Relaxed structures: Rb2Al2As2O7

The amount of N in Rb2Al2As2O7 was varied, by putting it in place of one O atom (3-fold site) in cells of 26 and 13 atoms. In each cell the atoms and the lattice relaxed.

N substituting for O (3-fold site) in Rb2Al2As2O7 (Imm2), 7.14% N, spin-polarized, relaxed in r2SCAN (VASP):
26
Lattice="-2.726 4.8284 -4.4817 2.726 -4.8284 -4.4817 -8.1755 -4.8275 4.4817" pbc="T T T"
O -0.003 -1.552 -6.666
Rb -2.728 -0.018 -6.118
As 0.014 -2.856 -5.48
As -5.459 -2.826 -5.482
O -4.11 -2.252 -4.478
O -1.335 -2.27 -4.484
O -1.325 2.216 -4.463
O -4.135 2.2 -4.449
Al -2.726 -3.223 -3.942
Al -2.731 3.16 -3.946
Rb 0 0 -3.167
Rb -5.451 0 -3.021
O -2.72 -6.346 -2.18
O -8.172 -3.275 -2.184
O -2.729 -3.31 -2.18
Rb -5.447 -4.809 -1.636
As -8.189 -1.972 -0.999
As -2.716 -2.002 -1.001
N 0 0 -0.238
O -5.451 0 -0.1
O -6.851 -7.044 0.019
O -4.04 -7.028 0.033
O -6.841 -2.557 -0.002
O -4.066 -2.575 0.004
Al -5.444 -7.988 0.535
Al -5.45 -1.604 0.54

N substituting for O (3-fold site) in Rb2Al2As2O7 (Imm2), 7.14% N, spin-polarized, relaxed in PBEsol (Quantum ESPRESSO):
26
Lattice="-2.7259 4.7474 -4.5389 2.7259 -4.7474 -4.5389 -8.2259 -4.775 4.5389" pbc="T T T"
O -0.013 -1.536 -6.774
Rb -2.739 -0.029 -6.168
As -5.48 -2.797 -5.535
As 0.03 -2.814 -5.527
O -4.114 -2.163 -4.542
O -1.336 -2.195 -4.529
O -4.155 2.103 -4.498
O -1.352 2.102 -4.527
Al -2.737 -3.16 -4.001
Al -2.746 3.082 -4.004
Rb 0 0 -3.169
Rb -5.476 -0.014 -3.047
O -2.755 -6.255 -2.233
O -2.745 -3.267 -2.233
O -8.213 -3.239 -2.235
Rb -5.487 -4.746 -1.629
As -8.256 -1.961 -0.988
As -2.746 -1.978 -0.996
N 0 0 -0.269
O -5.476 -0.014 -0.141
O -6.874 -6.877 0.012
O -4.071 -6.878 0.041
O -6.89 -2.58 0.009
O -4.111 -2.612 -0.003
Al -5.479 -7.857 0.535
Al -5.489 -1.615 0.538

N substituting for O (3-fold site) in Rb2Al2As2O7 (Imm2), 14.3% N, spin-polarized, relaxed in r2SCAN (VASP):
{"group": "Imm2", "cell": {"a": 5.455, "b": 9.711, "c": 9.016}, "sites": [["Al", "4d", 0, 0.1728, 0.9394], ["As", "4d", 0, 0.2941, 0.6092], ["N", "2a", 0, 0, 0.0232], ["O", "4d", 0, 0.1624, 0.7436], ["O", "8e", 0.2433, 0.2294, 0.4978], ["Rb", "2a", 0, 0, 0.3492], ["Rb", "2b", 0, 0.5, 0.1822]]}

N substituting for O (3-fold site) in Rb2Al2As2O7 (Imm2), 14.3% N, spin-polarized, relaxed in PBEsol (Quantum ESPRESSO):
{"group": "Imm2", "cell": {"a": 5.476, "b": 9.554, "c": 9.139}, "sites": [["Al", "4d", 0, 0.1752, 0.9404], ["As", "4d", 0, 0.2943, 0.6069], ["N", "2a", 0, 0, 0.0264], ["O", "4d", 0, 0.1633, 0.7464], ["O", "8e", 0.2447, 0.2229, 0.498], ["Rb", "2a", 0, 0, 0.3454], ["Rb", "2b", 0, 0.5, 0.1793]]}
